Relaxed structures: VMoO5

In VMoO5, one Mo atom in 4 was replaced by Fe or Te. All runs used one cell of 28 atoms, in which the atoms and the lattice relaxed.

Fe substituting for Mo in VMoO5 (P4/n), 1 in 4, spin-polarized, relaxed in PBEsol:
{"group": "I-4", "cell": {"a": 9.322, "c": 8.756}, "sites": [["Fe", "2d", 0, 0.5, 0.75], ["Mo", "2c", 0, 0.5, 0.25], ["Mo", "4e", 0, 0, 0.25], ["O", "8g", 0.1032, 0.8881, 0.131], ["O", "8g", 0.1051, 0.89, 0.6311], ["O", "8g", 0.1077, 0.3864, 0.364], ["O", "8g", 0.1136, 0.3808, 0.8652], ["O", "8g", 0.2435, 0.2563, 0.0972], ["V", "8g", 0.2412, 0.2583, 0.9143]]}

Te substituting for Mo in VMoO5 (P4/n), 1 in 4, spin-polarized, relaxed in PBEsol:
{"group": "I-4", "cell": {"a": 9.255, "c": 8.865}, "sites": [["Mo", "2c", 0, 0.5, 0.25], ["Mo", "4e", 0, 0, 0.2463], ["O", "8g", 0.081, 0.8676, 0.1305], ["O", "8g", 0.0871, 0.3481, 0.8803], ["O", "8g", 0.089, 0.8701, 0.6378], ["O", "8g", 0.0927, 0.3726, 0.3635], ["O", "8g", 0.2394, 0.251, 0.5988], ["Te", "2d", 0, 0.5, 0.75], ["V", "8g", 0.2486, 0.7501, 0.5809]]}
